Relaxed structures: TiPd5Si

One point defect at a time was put into TiPd5Si: Ti-on-Si antisite; Ti-on-Pd antisite (12-fold site); Pd interstitial. The perfect cell has 28 atoms. Its lattice was held, and the atoms relaxed.

A neutral Ti-on-Si antisite in TiPd5Si (P4/mmm), 28-atom cell, relaxed in r2SCAN:
{"group": "I4/mmm", "cell": {"a": 7.854, "c": 13.558}, "sites": [["Pd", "4d", 0, 0.5, 0.25], ["Pd", "4e", 0, 0, 0.2525], ["Pd", "16n", 0, 0.2486, 0.107], ["Pd", "16n", 0, 0.2566, 0.3917], ["Si", "2a", 0, 0, 0], ["Si", "4c", 0, 0.5, 0], ["Ti", "2b", 0, 0, 0.5], ["Ti", "8f", 0.25, 0.25, 0.25]]}

A neutral Ti-on-Si antisite in TiPd5Si (P4/mmm), 28-atom cell, relaxed in PBEsol:
{"group": "I4/mmm", "cell": {"a": 7.812, "c": 13.464}, "sites": [["Pd", "4d", 0, 0.5, 0.25], ["Pd", "4e", 0, 0, 0.2522], ["Pd", "16n", 0, 0.2487, 0.1074], ["Pd", "16n", 0, 0.2562, 0.3914], ["Si", "2a", 0, 0, 0], ["Si", "4c", 0, 0.5, 0], ["Ti", "2b", 0, 0, 0.5], ["Ti", "8f", 0.25, 0.25, 0.25]]}

A neutral Ti-on-Pd antisite (12-fold site) in TiPd5Si (P4/mmm), 28-atom cell, relaxed in r2SCAN:
{"group": "I4/mmm", "cell": {"a": 7.854, "c": 13.558}, "sites": [["Pd", "2b", 0, 0, 0.5], ["Pd", "4c", 0, 0.5, 0], ["Pd", "16n", 0, 0.2496, 0.3542], ["Pd", "16n", 0, 0.2503, 0.1402], ["Si", "4d", 0, 0.5, 0.25], ["Si", "4e", 0, 0, 0.2462], ["Ti", "2a", 0, 0, 0], ["Ti", "8h", 0.244, 0.244, 0.5]]}

A neutral Ti-on-Pd antisite (12-fold site) in TiPd5Si (P4/mmm), 28-atom cell, relaxed in PBEsol:
{"group": "I4/mmm", "cell": {"a": 7.812, "c": 13.464}, "sites": [["Pd", "2a", 0, 0, 0], ["Pd", "4c", 0, 0.5, 0], ["Pd", "16n", 0, 0.2498, 0.1452], ["Pd", "16n", 0, 0.2501, 0.3599], ["Si", "4d", 0, 0.5, 0.25], ["Si", "4e", 0, 0, 0.2532], ["Ti", "2b", 0, 0, 0.5], ["Ti", "8h", 0.2443, 0.2443, 0]]}

A neutral Pd interstitial in TiPd5Si (P4/mmm), 28-atom cell, relaxed in r2SCAN:
{"group": "I4/mmm", "cell": {"a": 7.854, "c": 13.558}, "sites": [["Pd", "2a", 0, 0, 0], ["Pd", "8f", 0.25, 0.25, 0.25], ["Pd", "16n", 0, 0.2428, 0.3938], ["Pd", "16n", 0, 0.2699, 0.1121], ["Si", "8h", 0.2464, 0.2464, 0], ["Ti", "4d", 0, 0.5, 0.25], ["Ti", "4e", 0, 0, 0.249]]}

A neutral Pd interstitial in TiPd5Si (P4/mmm), 28-atom cell, relaxed in PBEsol:
{"group": "I4/mmm", "cell": {"a": 7.812, "c": 13.464}, "sites": [["Pd", "2a", 0, 0, 0], ["Pd", "8f", 0.25, 0.25, 0.25], ["Pd", "16n", 0, 0.2428, 0.3933], ["Pd", "16n", 0, 0.2699, 0.1122], ["Si", "8h", 0.2467, 0.2467, 0], ["Ti", "4d", 0, 0.5, 0.25], ["Ti", "4e", 0, 0, 0.2482]]}
